Relaxed structures: PbCl2

Biaxial strain was applied to a sheet of PbCl2 in its plane. Positive strain is tensile. Only the atoms relaxed in the strained cells.

A sheet of PbCl2, +1.5% biaxial strain in its plane, relaxed in PBEsol (VASP):
3
Lattice="4.354 0 0 -2.177 3.7707 0 0 0 16.3545" pbc="T T F"
Cl 2.177 1.257 6.727
Pb 0 0 8.177
Cl 0 2.514 9.627

A sheet of PbCl2, +3% biaxial strain in its plane, relaxed in PBEsol (VASP):
3
Lattice="4.4184 0 0 -2.2092 3.8264 0 0 0 16.3545" pbc="T T F"
Cl 2.209 1.275 6.771
Pb 0 0 8.177
Cl 0 2.551 9.583

A sheet of PbCl2, +4.5% biaxial strain in its plane, relaxed in PBEsol (VASP):
3
Lattice="4.4827 0 0 -2.2414 3.8821 0 0 0 16.3545" pbc="T T F"
Cl 2.241 1.294 6.817
Pb 0 0 8.177
Cl 0 2.588 9.538
